Orthorhombic HfZr2C2 from first principles

The starting structure is a calculated one from the Alexandria database (agm003398134).

Method
Structure relaxed by r2SCAN in our DFT code. Also run on that structure: RPA@r2SCAN (VASP). Relaxed separately: the hybrid HSE06 (our DFT code) and PBEsol (our DFT code).

Computing times, on virtual CPUs of a shared AMD EPYC server
Method | k-points | One run
r2SCAN (our DFT code) | 12×12×12 | 84 s on 1 CPU
r2SCAN (VASP) | 12×12×12 | not given
PBEsol (our DFT code) | 12×12×12 | 43 s on 1 CPU
r2SCAN+rVV10 (VASP) | 12×12×12 | not given
HSE06 (our DFT code) | 10×10×10 | 39 s on 8 CPUs
RPA@r2SCAN (VASP) | n/a | not given
One run is the wall time to compute the 5-atom cell from scratch, at fixed geometry with those k-points, plus any analysis of its bands, orbitals and charges, which differs between methods. The RPA's time for a cell covers about twenty starts of its program, on the primitive cell and several k-meshes, which count as one run.

The formation energy's elemental references include diamond-cubic C. The RPA's numerical error is about 5 meV per atom in a crystal with a clear gap and 15 in one without, or at times three times that, so it doesn't resolve smaller differences. HSE06 tends to make a metal's bands too wide and its moments too large, so a GGA is often nearer to measurement. The density of states is a broadened average over interpolated bands, and can be 20% or more from the value at the Fermi level itself.

Structure
data_HfZr2C2
_symmetry_space_group_name_H-M 'Immm'
_symmetry_Int_Tables_number 71
_cell_length_a 3.317
_cell_length_b 4.698
_cell_length_c 9.907
_cell_angle_alpha 90
_cell_angle_beta 90
_cell_angle_gamma 90
loop_
_atom_site_label
_atom_site_fract_x
_atom_site_fract_y
_atom_site_fract_z
C1 0.5 0 0.1648
Zr1 0 0 0.3216
Hf1 0 0 0

Properties
Property | r2SCAN | HSE06 | PBEsol | RPA@r2SCAN
Formation energy (eV/atom) | −0.882 | −0.856 | −0.787 | −0.818
Volume per atom (Å³) | 15.44 | 15.31 | 15.04 | n/a
Bulk modulus (GPa) | 171 | 176 | 175 | n/a
Density of states at E_F (states/eV per atom) | 0.42 | 0.36 | 0.43 | n/a
Shear modulus (GPa) | 114 | 123 | 116 | n/a
Debye temperature from elasticity (K) | 492 | 509 | 494 | n/a

It has no band gap in r2SCAN, and the states at the Fermi level are mainly Zr d and Hf d. It has none in HSE06 either. GAM in the program VASP disagrees on the formation energy, giving −0.247 eV/atom. The machine-learned potential SevenNet-0 disagrees on the shear modulus, giving 68 GPa.

Stability
At 0 K, PBEsol finds no imaginary vibration at the zone centre.